Relaxed structures: HgAl2S4

In HgAl2S4, every S atom was replaced by Se or Te. Each began in the structure of HgAl2S4, and the atoms and the lattice relaxed within its symmetry.

HgAl2S4 (I-4), relaxed in PBEsol+D3(BJ) (SIESTA):
{"group": "I-4", "cell": {"a": 5.396, "c": 10.116}, "sites": [["Al", "2b", 0, 0, 0.5], ["Al", "2d", 0, 0.5, 0.75], ["Hg", "2a", 0, 0, 0], ["S", "8g", 0.2197, 0.7623, 0.3584]]}

HgAl2Se4 (I-4), relaxed in PBE (GPAW):
{"group": "I-4", "cell": {"a": 5.874, "c": 10.916}, "sites": [["Al", "2b", 0, 0, 0.5], ["Al", "2d", 0, 0.5, 0.75], ["Hg", "2a", 0, 0, 0], ["Se", "8g", 0.227, 0.7691, 0.3617]]}

HgAl2Se4 (I-4), relaxed in PBEsol+D3(BJ) (SIESTA):
{"group": "I-4", "cell": {"a": 5.607, "c": 10.745}, "sites": [["Al", "2b", 0, 0, 0.5], ["Al", "2d", 0, 0.5, 0.75], ["Hg", "2a", 0, 0, 0], ["Se", "8g", 0.2148, 0.7519, 0.3569]]}

HgAl2Te4 (I-4), relaxed in PBEsol (VASP):
{"group": "I-4", "cell": {"a": 6.129, "c": 11.805}, "sites": [["Al", "2b", 0, 0, 0.5], ["Al", "2d", 0, 0.5, 0.75], ["Hg", "2a", 0, 0, 0], ["Te", "8g", 0.2211, 0.7485, 0.36]]}

HgAl2Te4 (I-4), relaxed in PBE (GPAW):
{"group": "I-4", "cell": {"a": 6.274, "c": 11.958}, "sites": [["Al", "2b", 0, 0, 0.5], ["Al", "2d", 0, 0.5, 0.75], ["Hg", "2a", 0, 0, 0], ["Te", "8g", 0.2256, 0.7566, 0.3618]]}

HgAl2Te4 (I-4), relaxed in PBEsol+D3(BJ) (SIESTA):
{"group": "I-4", "cell": {"a": 5.962, "c": 11.734}, "sites": [["Al", "2b", 0, 0, 0.5], ["Al", "2d", 0, 0.5, 0.75], ["Hg", "2a", 0, 0, 0], ["Te", "8g", 0.2133, 0.7388, 0.3576]]}

HgAl2Se4 (I-4), held on the lattice of HgAl2S4, relaxed in PBEsol (VASP):
{"group": "I-4", "cell": {"a": 5.508, "c": 10.213}, "sites": [["Al", "2b", 0, 0, 0.5], ["Al", "2d", 0, 0.5, 0.75], ["Hg", "2a", 0, 0, 0], ["Se", "8g", 0.209, 0.7466, 0.3529]]}

HgAl2Se4 (I-4), held on the lattice of HgAl2S4, relaxed in PBE (GPAW):
{"group": "I-4", "cell": {"a": 5.639, "c": 10.322}, "sites": [["Al", "2b", 0, 0, 0.5], ["Al", "2d", 0, 0.5, 0.75], ["Hg", "2a", 0, 0, 0], ["Se", "8g", 0.2135, 0.7536, 0.3545]]}

HgAl2Se4 (I-4), held on the lattice of HgAl2S4, relaxed in PBEsol+D3(BJ) (SIESTA):
{"group": "I-4", "cell": {"a": 5.396, "c": 10.116}, "sites": [["Al", "2b", 0, 0, 0.5], ["Al", "2d", 0, 0.5, 0.75], ["Hg", "2a", 0, 0, 0], ["Se", "8g", 0.2031, 0.7405, 0.3508]]}
